Tetragonal Cu2SiO4 from first principles

This crystal was derived from Zn2SiO4 (I-42d) by replacing Zn by Cu.

We optimised the atoms and lattice with plane-wave PBEsol in our DFT code, keeping the symmetry. We then ran optB88-vdW+U (VASP; U = 5.2 eV on Cu d, U = 5 eV on Zn d) and rMS-RPBEl (VASP) on the result. For comparison we relaxed it with the machine-learned potential MACE-MPA-0.

Computing times, on virtual CPUs of a shared AMD EPYC server
Method | k-points | One run
PBEsol (our DFT code) | 7×7×7 | 2.4 min on 1 CPU
optB88-vdW+U (VASP) | 7×7×7 | not given
rMS-RPBEl (VASP) | 7×7×7 | not given
r2SCAN (our DFT code) | 7×7×7 | 2.2 min on 1 CPU
HSE06 (our DFT code) | 7×7×7 | 1.9 min on 16 CPUs
MACE-MPA-0 | n/a | under 1 s on 1 CPU
One run is the wall time to compute the 14-atom cell from scratch, at fixed geometry with those k-points, plus any analysis of its bands, orbitals and charges, which differs between methods.

rMS-RPBEl is a regularised meta-GGA “made simple”, meant for molecules on metals. rMS-RPBEl typically makes a semiconductor's gap 0.8 eV too narrow. The density of states is a broadened average over interpolated bands, and can be 20% or more from the value at the Fermi level itself. The spins were started parallel, and another order may lie lower.

{"space_group": "I-42d (No. 122)", "abc_angstrom": [6.984, 6.984, 6.39], "angles": [90, 90, 90], "sites": [["O", "16e", 0.029, 0.3086, 0.396], ["Si", "4a", 0, 0, 0], ["Cu", "8d", 0.25, 0.1429, 0.375]]}

Property | Method and value
Band gap (eV) | PBEsol gives 0.00, optB88-vdW+U gives 0.76, rMS-RPBEl gives 0.00
Formation energy (eV/atom) | PBEsol gives −1.385, MACE-MPA-0 gives −1.511
Spin moment per atom (μB) | PBEsol gives 0.18, optB88-vdW+U gives 0.29, rMS-RPBEl gives 0.29
Volume per atom (Å³) | PBEsol gives 11.13, MACE-MPA-0 gives 11.59
Bulk modulus (GPa) | MACE-MPA-0 gives 115
Density of states within 0.4 eV of E_F (states/eV per atom) | PBEsol gives 0.81, rMS-RPBEl gives 0.41
Highest phonon at Γ (cm⁻¹) | PBEsol gives 846, MACE-MPA-0 gives 759

It has no band gap in PBEsol, and the states at the Fermi level are mainly Cu d and O p.

At 0 K, PBEsol finds no imaginary vibration at the zone centre, though r2SCAN in our DFT code finds it unstable against strain.